Relaxed structures: Ba2NiTe4O10Cl2

One point defect at a time was put into Ba2NiTe4O10Cl2: O vacancy (site 1 of 5); Cl vacancy; Te vacancy (3-fold site). The perfect cell has 38 atoms. Its lattice was held, and the atoms relaxed.

Ba2NiTe4O10Cl2 (P-1), spin-polarized, relaxed in HSE06:
{"group": "P-1", "cell": {"a": 5.564, "b": 7.809, "c": 8.989, "alpha": 79.43, "beta": 78.71, "gamma": 70.35}, "sites": [["Ba", "2i", 0.1169, 0.1653, 0.6123], ["Cl", "2i", 0.1815, 0.6701, 0.0897], ["Ni", "1a", 0, 0, 0], ["O", "2i", 0.0966, 0.0699, 0.1828], ["O", "2i", 0.2791, 0.4841, 0.4988], ["O", "2i", 0.2914, 0.8353, 0.5098], ["O", "2i", 0.3538, 0.0206, 0.8854], ["O", "2i", 0.3556, 0.2428, 0.3032], ["Te", "2i", 0.3451, 0.1842, 0.103], ["Te", "2i", 0.4249, 0.6256, 0.6375]]}

Ba2NiTe4O10Cl2 (P-1), spin-polarized, relaxed in PBEsol:
{"group": "P-1", "cell": {"a": 5.496, "b": 7.71, "c": 8.862, "alpha": 92.3, "beta": 102.21, "gamma": 110.46}, "sites": [["Ba", "2i", 0.2878, 0.1669, 0.3884], ["Cl", "2i", 0.1306, 0.3294, 0.0842], ["Ni", "1a", 0, 0, 0], ["O", "2i", 0.1399, 0.8419, 0.4989], ["O", "2i", 0.1541, 0.0763, 0.8143], ["O", "2i", 0.2387, 0.5075, 0.4983], ["O", "2i", 0.3798, 0.0284, 0.1104], ["O", "2i", 0.4066, 0.7582, 0.3032], ["Te", "2i", 0.0476, 0.6289, 0.3604], ["Te", "2i", 0.4766, 0.8101, 0.0961]]}

A neutral O vacancy (site 1 of 5) in Ba2NiTe4O10Cl2 (P-1), 38-atom cell, spin-polarized, relaxed in HSE06:
37
Lattice="-2.7065 -7.3252 -0.0216 3.7385 -1.1697 8.7658 -8.4202 7.4474 -0.0457" pbc="T T T"
Cl -2.881 -5.054 0.632
Cl -5.913 2.376 0.739
Te -8.119 -1.42 0.81
O -9.317 0.032 0.934
Te -2.681 -1.422 1.023
O -3.736 0.152 0.951
O -6.592 -0.665 1.548
O -1.082 -0.707 1.626
O -5.979 5.216 2.586
O -3.351 -1.803 2.801
Te -7.684 4.263 3.06
Ba -2.303 -6.525 3.299
Te -5.089 -2.932 3.278
Ba -5.126 0.912 3.325
O -0.755 -4.392 4.319
O 0.366 -1.791 4.258
O -6.621 3.251 4.253
O -7.616 0.674 4.393
O -2.003 0.807 4.413
O -3.722 3.064 4.5
O -3.918 -3.827 4.59
Ba -2.118 -1.825 5.328
Ba -5.245 5.485 5.37
Te 0.344 -5.359 5.526
Te -2.483 2.136 5.594
O -1.301 -6.407 6.045
O -4.145 0.869 5.995
O -6.295 -0.523 7.033
O -0.75 -0.369 7.142
O -3.629 -1.193 7.73
Te -4.79 0.311 7.725
O 1.915 -1.213 7.751
Cl -1.476 -3.419 7.899
Te 0.818 0.322 7.851
Cl -4.48 3.87 7.953
Ni -1.813 -1.102 8.717
Ni -4.68 6.189 8.699

A neutral O vacancy (site 1 of 5) in Ba2NiTe4O10Cl2 (P-1), 38-atom cell, spin-polarized, relaxed in PBEsol:
37
Lattice="-2.7773 -7.2322 -0.0148 3.6257 -1.085 8.5926 -8.2151 7.1962 0.0143" pbc="T T T"
Cl -3.004 -4.989 0.584
Cl -5.897 2.244 0.731
Te -7.987 -1.547 0.796
Te -2.608 -1.458 0.939
O -9.185 -0.035 0.947
O -3.687 0.161 0.927
O -6.444 -0.795 1.579
O -1.008 -0.752 1.633
O -5.814 5.038 2.598
O -3.342 -1.81 2.741
Te -7.575 4.113 3.038
Te -5.113 -2.909 3.219
Ba -2.412 -6.389 3.278
Ba -5.021 0.801 3.307
O -0.864 -4.258 4.246
O 0.327 -1.696 4.234
O -6.495 3.063 4.233
O -7.544 0.521 4.282
O -2.078 0.723 4.287
O -3.906 -3.876 4.506
O -3.704 3.041 4.479
Ba -2.178 -1.832 5.231
Ba -5.163 5.324 5.317
Te 0.273 -5.276 5.43
Te -2.455 2.048 5.546
O -1.407 -6.347 5.925
O -4.155 0.816 5.942
O -6.338 -0.553 6.942
O -0.861 -0.309 6.996
O -3.652 -1.264 7.643
O 1.807 -1.225 7.672
Te -4.834 0.284 7.703
Cl -1.466 -3.37 7.8
Te 0.716 0.378 7.761
Cl -4.321 3.743 7.912
Ni -1.856 -1.094 8.572
Ni -4.579 6.024 8.598

A neutral O vacancy (site 1 of 5) in Ba2NiTe4O10Cl2 (P-1), 38-atom cell, spin-polarized, relaxed in r2SCAN:
37
Lattice="-2.7445 -7.3062 -0.013 3.6812 -1.1363 8.7271 -8.3149 7.3455 -0.0206" pbc="T T T"
Cl -2.94 -5.025 0.641
Cl -5.884 2.322 0.741
Te -8.062 -1.491 0.825
O -3.717 0.129 0.947
Te -2.643 -1.454 0.992
O -9.261 -0.021 0.964
O -6.529 -0.726 1.57
O -1.056 -0.723 1.64
O -5.893 5.134 2.605
O -3.336 -1.846 2.777
Te -7.628 4.198 3.068
Ba -2.346 -6.478 3.318
Te -5.101 -2.947 3.267
Ba -5.058 0.855 3.329
O -6.555 3.158 4.249
O -0.811 -4.332 4.337
O 0.357 -1.758 4.273
O -7.599 0.605 4.355
O -2.067 0.76 4.363
O -3.901 -3.904 4.54
O -3.709 3.067 4.534
Ba -2.159 -1.848 5.305
Ba -5.205 5.418 5.371
Te 0.312 -5.337 5.514
Te -2.458 2.091 5.592
O -1.358 -6.389 6.029
O -4.153 0.853 6.003
O -6.313 -0.538 7.033
O -0.797 -0.358 7.102
O -3.642 -1.222 7.721
O 1.868 -1.204 7.747
Te -4.805 0.301 7.743
Te 0.765 0.349 7.837
Cl -1.488 -3.424 7.882
Cl -4.414 3.813 7.966
Ni -1.837 -1.113 8.688
Ni -4.629 6.131 8.698

A neutral Cl vacancy in Ba2NiTe4O10Cl2 (P-1), 38-atom cell, spin-polarized, relaxed in HSE06:
37
Lattice="-2.7065 -7.3252 -0.0216 3.7385 -1.1697 8.7658 -8.4202 7.4474 -0.0457" pbc="T T T"
Ni -2.71 -7.207 0.008
Ni -5.573 0.05 -0.016
Te -2.548 -1.404 0.824
Cl -5.811 2.392 0.786
Te -8.227 -1.299 0.875
O -3.749 0.054 0.962
O -9.286 0.266 0.99
O -6.626 -0.672 1.571
O -1.063 -0.621 1.593
O -3.159 -2.174 2.546
O -6.122 5.41 2.67
Te -4.856 -3.111 3.118
Te -7.746 4.304 3.149
Ba -2.296 -6.611 3.375
Ba -5.162 0.833 3.361
O -3.744 -4.112 4.271
O 0.189 -1.773 4.318
O -5.216 -1.716 4.259
O -0.761 -4.394 4.356
O -2.084 0.65 4.396
O -7.624 0.717 4.43
O -3.602 3.019 4.358
O -6.638 3.345 4.353
Ba -2.283 -1.866 5.343
Ba -5.012 5.489 5.411
Te -2.501 2.029 5.544
Te 0.351 -5.326 5.57
O -4.112 0.923 6.048
O -1.331 -6.386 6.074
O -0.8 -0.365 7.155
O -6.358 -0.197 7.155
O 1.882 -1.211 7.767
O -3.681 -1.136 7.779
Te 0.777 0.319 7.838
Te -4.757 0.436 7.836
Cl -4.421 3.666 7.786
Cl -1.524 -3.448 7.943

A neutral Cl vacancy in Ba2NiTe4O10Cl2 (P-1), 38-atom cell, spin-polarized, relaxed in PBEsol:
37
Lattice="-2.7773 -7.2322 -0.0148 3.6257 -1.085 8.5926 -8.2151 7.1962 0.0143" pbc="T T T"
Ni -2.799 -7.124 -0.007
Ni -5.502 -0.034 0.015
Cl -5.778 2.279 0.748
Te -2.484 -1.496 0.785
Te -8.118 -1.422 0.84
O -3.68 0.027 0.941
O -9.224 0.184 0.958
O -0.96 -0.695 1.546
O -6.514 -0.782 1.596
O -3.114 -2.202 2.547
O -5.987 5.257 2.662
Te -4.887 -3.1 3.087
Te -7.65 4.149 3.13
Ba -2.361 -6.5 3.333
Ba -5.097 0.775 3.327
O -3.764 -4.14 4.247
O -0.878 -4.248 4.296
O -5.183 -1.705 4.275
O 0.179 -1.689 4.324
O -7.593 0.573 4.323
O -2.12 0.58 4.266
O -3.58 2.99 4.308
O -6.501 3.14 4.305
Ba -2.322 -1.872 5.275
Ba -4.952 5.33 5.312
Te 0.263 -5.238 5.493
Te -2.466 1.942 5.491
O -4.138 0.843 5.95
O -1.455 -6.288 5.976
O -0.886 -0.338 7.025
O -6.453 -0.185 7.088
O 1.837 -1.222 7.637
O -3.715 -1.197 7.683
Cl -4.263 3.571 7.714
Te 0.703 0.345 7.771
Te -4.8 0.429 7.78
Cl -1.519 -3.421 7.88

A neutral Cl vacancy in Ba2NiTe4O10Cl2 (P-1), 38-atom cell, spin-polarized, relaxed in r2SCAN:
37
Lattice="-2.7445 -7.3062 -0.013 3.6812 -1.1363 8.7271 -8.3149 7.3455 -0.0206" pbc="T T T"
Ni -2.77 -7.209 -0.004
Ni -5.533 0.02 0.003
Te -2.532 -1.476 0.835
Cl -5.786 2.353 0.778
Te -8.167 -1.375 0.862
O -3.721 0.011 0.981
O -9.268 0.192 0.97
O -6.584 -0.706 1.593
O -1.022 -0.684 1.583
O -3.13 -2.21 2.58
O -6.045 5.33 2.657
Te -4.872 -3.134 3.131
Te -7.696 4.24 3.147
Ba -2.331 -6.561 3.363
Ba -5.114 0.804 3.364
O -3.753 -4.156 4.282
O -5.19 -1.732 4.29
O 0.218 -1.737 4.344
O -6.564 3.241 4.318
O -0.825 -4.32 4.383
O -2.123 0.619 4.366
O -7.63 0.656 4.378
O -3.587 3.021 4.38
Ba -2.297 -1.886 5.344
Ba -5.005 5.428 5.364
Te 0.312 -5.302 5.557
Te -2.485 1.991 5.559
O -4.147 0.918 6.043
O -1.379 -6.364 6.068
O -0.816 -0.367 7.14
O -6.396 -0.242 7.136
O 1.859 -1.236 7.736
O -3.689 -1.145 7.764
Te 0.77 0.327 7.842
Te -4.801 0.423 7.841
Cl -4.325 3.681 7.801
Cl -1.558 -3.454 7.955

A neutral Te vacancy (3-fold site) in Ba2NiTe4O10Cl2 (P-1), 38-atom cell, spin-polarized, relaxed in HSE06:
37
Lattice="-2.7065 -7.3252 -0.0216 3.7385 -1.1697 8.7658 -8.4202 7.4474 -0.0457" pbc="T T T"
Ni -5.517 0.115 -0.006
Ni -8.283 7.13 -0.025
Cl -5.997 2.302 0.335
Te -8.054 -1.336 0.567
O -9.307 0.109 0.706
Cl -3.461 -5.385 0.794
O -3.682 0.647 1.005
O -6.668 -0.38 1.413
O -0.33 -1.002 1.67
O -6.132 5.376 2.324
Te -8.03 4.943 2.579
O -2.838 -2.354 2.823
Te -4.54 -2.983 3.009
Ba -5.265 1.026 3.324
Ba -2.283 -6.292 3.591
O -5.274 -1.596 4
O 0.298 -1.566 4.196
O -6.75 3.304 4.185
O -3.81 2.99 4.38
O -3.928 -4.052 4.548
O -2.075 0.687 4.5
O -7.94 0.789 4.471
O -1.026 -4.303 4.776
Ba -5.065 5.381 5.046
Ba -2.179 -1.911 5.327
Te 0.534 -5.03 5.438
Te -2.609 2.139 5.504
O -4.443 0.843 5.945
O -1.477 -6.13 7.1
O -6.519 -0.571 7.168
O -0.66 -0.72 7.322
O -3.72 -1.185 7.664
Te -4.928 0.338 7.676
O 2.148 -1.582 7.864
Cl -4.124 3.798 7.894
Te 0.946 -0.218 8.19
Cl -1.439 -3.194 8.367

A neutral Te vacancy (3-fold site) in Ba2NiTe4O10Cl2 (P-1), 38-atom cell, spin-polarized, relaxed in PBEsol:
37
Lattice="-2.7773 -7.2322 -0.0148 3.6257 -1.085 8.5926 -8.2151 7.1962 0.0143" pbc="T T T"
Ni -5.472 0.064 0.006
Ni -8.078 6.892 0.081
Cl -5.987 2.299 0.481
Te -7.916 -1.476 0.664
Cl -3.708 -5.28 0.765
O -9.185 0.023 0.836
O -3.738 0.494 0.911
O -6.495 -0.496 1.49
O -0.324 -1.014 1.704
O -5.871 5.16 2.443
O -2.909 -2.417 2.673
Te -7.796 4.613 2.697
Te -4.634 -2.993 2.974
Ba -5.114 0.935 3.294
Ba -2.381 -6.274 3.518
O -5.188 -1.594 4.103
O -6.604 3.189 4.148
O 0.259 -1.562 4.23
O -2.194 0.599 4.349
O -7.771 0.647 4.359
O -3.749 2.994 4.362
O -3.913 -4.119 4.472
O -1.086 -4.2 4.553
Ba -4.929 5.288 5.086
Ba -2.296 -1.919 5.207
Te 0.432 -4.951 5.333
Te -2.57 2.044 5.47
O -4.469 0.903 5.942
O -1.572 -6.172 6.615
O -0.856 -0.579 7.122
O -6.524 -0.544 7.127
O -3.673 -1.156 7.612
O 2.068 -1.605 7.699
Te -4.935 0.375 7.704
Cl -3.941 3.731 7.798
Te 0.855 -0.197 7.921
Cl -1.511 -3.213 8.098

A neutral Te vacancy (3-fold site) in Ba2NiTe4O10Cl2 (P-1), 38-atom cell, spin-polarized, relaxed in r2SCAN:
37
Lattice="-2.7445 -7.3062 -0.013 3.6812 -1.1363 8.7271 -8.3149 7.3455 -0.0206" pbc="T T T"
Ni -5.503 0.084 0.018
Ni -8.196 7.023 0.015
Cl -5.998 2.297 0.452
Te -8.003 -1.415 0.641
Cl -3.546 -5.356 0.752
O -9.257 0.054 0.785
O -3.675 0.586 0.965
O -6.59 -0.468 1.481
O -0.356 -1.011 1.69
O -6.031 5.296 2.4
Te -7.948 4.802 2.643
O -2.834 -2.436 2.744
Te -4.558 -3.006 2.989
Ba -5.163 0.981 3.327
Ba -2.3 -6.293 3.555
O -5.177 -1.614 4.069
O 0.251 -1.565 4.223
O -6.692 3.267 4.169
O -2.14 0.654 4.409
O -3.787 2.998 4.443
O -3.912 -4.114 4.509
O -7.853 0.734 4.455
O -1.062 -4.263 4.752
Ba -5 5.349 5.089
Ba -2.265 -1.905 5.316
Te 0.503 -4.989 5.424
Te -2.559 2.091 5.505
O -4.421 0.814 5.977
O -1.558 -6.156 6.903
O -6.511 -0.599 7.176
O -0.78 -0.635 7.272
O -3.704 -1.19 7.707
Te -4.937 0.337 7.718
O 2.081 -1.588 7.791
Cl -4.084 3.752 7.879
Te 0.886 -0.199 8.092
Cl -1.429 -3.207 8.283
